Relaxed structures: Ta5Ge3

Biaxial strain was applied to Ta5Ge3 in the (001) plane. Positive strain is tensile. The atoms and the rest of the lattice relaxed, so that the only stress is the imposed one.

Ta5Ge3 (I4/mcm), relaxed in PBE (VASP):
{"group": "I4/mcm", "cell": {"a": 6.666, "c": 12.11}, "sites": [["Ge", "4a", 0, 0, 0.25], ["Ge", "8h", 0.1366, 0.3634, 0], ["Ta", "4c", 0, 0, 0], ["Ta", "16l", 0.1603, 0.3397, 0.3456]]}

Ta5Ge3 (I4/mcm), -0.75% biaxial strain in the (001) plane, relaxed in PBE (VASP):
{"group": "I4/mcm", "cell": {"a": 6.616, "c": 12.188}, "sites": [["Ge", "4a", 0, 0, 0.25], ["Ge", "8h", 0.1363, 0.3637, 0], ["Ta", "4c", 0, 0, 0], ["Ta", "16l", 0.1605, 0.3395, 0.3454]]}

Ta5Ge3 (I4/mcm), +0.75% biaxial strain in the (001) plane, relaxed in PBE (VASP):
{"group": "I4/mcm", "cell": {"a": 6.716, "c": 12.031}, "sites": [["Ge", "4a", 0, 0, 0.25], ["Ge", "8h", 0.1369, 0.3631, 0], ["Ta", "4c", 0, 0, 0], ["Ta", "16l", 0.1601, 0.3399, 0.3459]]}

Ta5Ge3 (I4/mcm), +1.5% biaxial strain in the (001) plane, relaxed in PBE (VASP):
{"group": "I4/mcm", "cell": {"a": 6.766, "c": 11.954}, "sites": [["Ge", "4a", 0, 0, 0.25], ["Ge", "8h", 0.1371, 0.3629, 0], ["Ta", "4c", 0, 0, 0], ["Ta", "16l", 0.1598, 0.3402, 0.3463]]}

Ta5Ge3 (I4/mcm), +1.5% biaxial strain in the (001) plane, other dimensions held, relaxed in PBE (VASP):
{"group": "I4/mcm", "cell": {"a": 6.766, "c": 12.109}, "sites": [["Ge", "4a", 0, 0, 0.25], ["Ge", "8h", 0.1372, 0.3628, 0], ["Ta", "4c", 0, 0, 0], ["Ta", "16l", 0.1599, 0.3401, 0.3459]]}
